Relaxed structures: GeTe

In GeTe, every Ge atom was replaced by Cd, Sn or Pb. Each began in the structure of GeTe, and the atoms and the lattice relaxed within its symmetry.

GeTe (R3m), relaxed in rev-vdW-DF2 (Quantum ESPRESSO):
{"group": "R3m", "cell": {"a": 4.211, "c": 10.802}, "sites": [["Ge", "3a", 0, 0, 0.9957], ["Te", "3a", 0, 0, 0.5253]]}

CdTe (Fm-3m), relaxed in rev-vdW-DF2 (Quantum ESPRESSO) (doubtful):
{"group": "Fm-3m", "cell": {"a": 6.076}, "sites": [["Cd", "4b", 0, 0, 0.5], ["Te", "4a", 0, 0, 0]]}

SnTe (Fm-3m), relaxed in rev-vdW-DF2 (Quantum ESPRESSO):
{"group": "Fm-3m", "cell": {"a": 6.382}, "sites": [["Sn", "4a", 0, 0, 0], ["Te", "4b", 0, 0, 0.5]]}

PbTe (Fm-3m), relaxed in rev-vdW-DF2 (Quantum ESPRESSO):
{"group": "Fm-3m", "cell": {"a": 6.524}, "sites": [["Pb", "4a", 0, 0, 0], ["Te", "4b", 0, 0, 0.5]]}
